Relaxed structures: Ca2Ru3O8

One point defect at a time was put into Ca2Ru3O8: Ca vacancy; Cu interstitial. The perfect cell has 26 atoms. Its lattice was held, and the atoms relaxed.

A neutral Ca vacancy in Ca2Ru3O8 (C2/m), 26-atom cell, spin-polarized, relaxed in PBEsol:
25
Lattice="5.5886 -2.8236 -0.0775 3.6954 2.8236 4.9414 -1.8932 -5.6472 5.0189" pbc="T T T"
Ru 0.001 -0.018 0.014
O 5.812 -2.813 1.931
O 0.555 -2.846 2.312
Ru 4.688 -4.419 2.437
Ru 4.654 -1.214 2.454
O 3.195 -0.02 2.682
O 3.45 -2.827 2.879
Ca 1.414 -5.639 4.095
O 4.946 -1.488 4.336
O 4.848 -4.185 4.362
O 5.082 1.489 4.366
O -0.555 -4.318 4.454
Ru 3.669 -2.801 4.933
O 2.381 -7.145 5.511
O 2.31 -4.146 5.541
O 8.064 -1.337 5.475
O 2.427 -1.499 5.568
Ca 6.035 -0.109 5.745
Ca 0.418 -2.721 5.822
O 3.927 -2.827 6.988
O 4.214 -5.617 7.196
Ru 2.709 -4.438 7.468
Ru 2.743 -1.214 7.454
O 6.874 -2.8 7.582
O 1.541 -2.814 7.916

A neutral Cu interstitial in Ca2Ru3O8 (C2/m), 26-atom cell, spin-polarized, relaxed in PBEsol:
{"group": "P-1", "cell": {"a": 6.262, "b": 6.786, "c": 7.789, "alpha": 87.98, "beta": 84.14, "gamma": 73.18}, "sites": [["Ca", "2i", 0.2349, 0.7898, 0.5315], ["Ca", "2i", 0.2867, 0.7221, 0.974], ["Cu", "1c", 0, 0.5, 0], ["O", "2i", 0.0357, 0.2097, 0.8366], ["O", "2i", 0.0806, 0.6179, 0.7745], ["O", "2i", 0.1569, 0.1332, 0.4726], ["O", "2i", 0.1794, 0.5035, 0.4092], ["O", "2i", 0.3185, 0.0053, 0.0909], ["O", "2i", 0.3229, 0.3739, 0.0206], ["O", "2i", 0.4262, 0.869, 0.7354], ["O", "2i", 0.4613, 0.2832, 0.6604], ["Ru", "2i", 0.1436, 0.354, 0.6361], ["Ru", "2i", 0.251, 0.2478, 0.2554], ["Ru", "2i", 0.3616, 0.1361, 0.8548]]}
